Relaxed structures: CSi9

Shear strain was applied to CSi9 between [100] and [001]. The strain is the decrease of the right angle between them, in hundredths of a radian. Only the atoms relaxed in the strained cells.

CSi9 (I-4), +1.5% shear strain between [100] and [001], relaxed in r2SCAN (VASP):
10
Lattice="-4.1299 -2.6422 4.1103 4.0907 -2.5807 -4.1103 4.1299 2.6422 4.1103" pbc="T T T"
Si 3.388 -2.799 -1.448
Si 1.715 -1.286 -0.839
Si -0.015 -2.611 -0.006
Si 2.671 0.237 0.7
Si 0.812 -3.914 1.732
Si 3.254 -1.282 2.385
Si 1.43 -2.39 3.405
C -0.011 -1.306 4.112
Si 2.388 1.322 4.96
Si 0.702 -0.209 5.551

CSi9 (I-4), +1.5% shear strain between [100] and [001], relaxed in PBEsol (VASP):
10
Lattice="-4.1224 -2.6411 4.1028 4.0832 -2.5796 -4.1028 4.1224 2.6411 4.1028" pbc="T T T"
Si 3.385 -2.806 -1.442
Si 1.718 -1.283 -0.837
Si -0.014 -2.61 -0.006
Si 2.67 0.246 0.695
Si 0.811 -3.915 1.736
Si 3.247 -1.283 2.374
Si 1.424 -2.38 3.402
C -0.012 -1.305 4.105
Si 2.376 1.322 4.951
Si 0.697 -0.218 5.537

CSi9 (I-4), +3% shear strain between [100] and [001], relaxed in r2SCAN (VASP):
10
Lattice="-4.1495 -2.673 4.1103 4.071 -2.5499 -4.1103 4.1495 2.673 4.1103" pbc="T T T"
Si 3.367 -2.773 -1.452
Si 1.701 -1.269 -0.834
Si 2.676 0.259 0.697
Si 0.78 -3.908 1.735
Si 3.241 -1.257 2.388
Si 1.415 -2.382 3.402
C -0.023 -1.306 4.114
Si 4.12 0.062 4.099
Si 2.394 1.336 4.965
Si 0.702 -0.205 5.547

CSi9 (I-4), +3% shear strain between [100] and [001], relaxed in PBEsol (VASP):
10
Lattice="-4.1419 -2.6719 4.1028 4.0636 -2.5488 -4.1028 4.1419 2.6719 4.1028" pbc="T T T"
Si 3.364 -2.78 -1.446
Si 1.705 -1.265 -0.832
Si -0.028 -2.61 -0.011
Si 2.676 0.269 0.691
Si 0.778 -3.909 1.739
Si 3.235 -1.257 2.377
Si 1.411 -2.373 3.399
C -0.024 -1.305 4.107
Si 2.382 1.335 4.957
Si 0.697 -0.214 5.533

CSi9 (I-4), +4.5% shear strain between [100] and [001], relaxed in r2SCAN (VASP):
10
Lattice="-4.1691 -2.7038 4.1103 4.0514 -2.5191 -4.1103 4.1691 2.7038 4.1103" pbc="T T T"
Si 3.347 -2.747 -1.455
Si 1.688 -1.252 -0.83
Si 2.682 0.282 0.694
Si 0.748 -3.903 1.738
Si 3.229 -1.231 2.391
Si 1.401 -2.374 3.4
C -0.035 -1.305 4.116
Si 4.124 0.092 4.094
Si 2.4 1.35 4.97
Si 0.702 -0.201 5.543

CSi9 (I-4), +4.5% shear strain between [100] and [001], relaxed in PBEsol (VASP):
10
Lattice="-4.1615 -2.7026 4.1028 4.044 -2.518 -4.1028 4.1615 2.7026 4.1028" pbc="T T T"
Si 3.344 -2.754 -1.45
Si 1.691 -1.247 -0.826
Si 2.682 0.292 0.688
Si 0.746 -3.904 1.742
Si 3.222 -1.231 2.381
Si 1.397 -2.366 3.396
C -0.035 -1.305 4.109
Si 4.119 0.092 4.086
Si 2.388 1.349 4.963
Si 0.697 -0.21 5.528
